Relaxed structures: HfZr3V3N7

The amount of Sn in HfZr3V3N7 was varied, by putting it in place of one V atom (site 1 of 3) in cells of 42 and 28 atoms. In each cell the atoms and the lattice relaxed.

HfZr3V3N7 (R3m), relaxed in PBEsol:
{"group": "R3m", "cell": {"a": 3.104, "c": 51.878}, "sites": [["Hf", "3a", 0, 0, 0.2182], ["N", "3a", 0, 0, 0.0036], ["N", "3a", 0, 0, 0.1397], ["N", "3a", 0, 0, 0.2861], ["N", "3a", 0, 0, 0.4215], ["N", "3a", 0, 0, 0.5759], ["N", "3a", 0, 0, 0.7126], ["N", "3a", 0, 0, 0.86], ["V", "3a", 0, 0, 0.0659], ["V", "3a", 0, 0, 0.3599], ["V", "3a", 0, 0, 0.9318], ["Zr", "3a", 0, 0, 0.4993], ["Zr", "3a", 0, 0, 0.6444], ["Zr", "3a", 0, 0, 0.781]]}
